Relaxed structures: Bi2CoAlO6

In Bi2CoAlO6, every Bi atom was replaced by As, Y, Sb or La. Each began in the structure of Bi2CoAlO6, and the atoms and the lattice relaxed within its symmetry.

La2CoAlO6 (P4/mmm), spin-polarized, unstable to distortion according to a learned potential, relaxed in rev-vdW-DF2 (VASP):
{"group": "P4/mmm", "cell": {"a": 3.792, "c": 7.584}, "sites": [["Al", "1c", 0.5, 0.5, 0], ["Co", "1d", 0.5, 0.5, 0.5], ["La", "2g", 0, 0, 0.2538], ["O", "2e", 0, 0.5, 0.5], ["O", "2f", 0, 0.5, 0], ["O", "2h", 0.5, 0.5, 0.2502]]}

Y2CoAlO6 (Pmm2), held on the lattice of Bi2CoAlO6, spin-polarized, relaxed in rev-vdW-DF2 (VASP):
{"group": "Pmm2", "cell": {"a": 3.682, "b": 7.38, "c": 4.687}, "sites": [["Al", "1c", 0.5, 0, 0.4139], ["Co", "1d", 0.5, 0.5, 0.42], ["O", "1a", 0, 0, 0.3011], ["O", "1b", 0, 0.5, 0.2514], ["O", "1c", 0.5, 0, 0.7977], ["O", "1d", 0.5, 0.5, 0.7984], ["O", "2h", 0.5, 0.24, 0.2786], ["Y", "2g", 0, 0.2432, 0.0017]]}
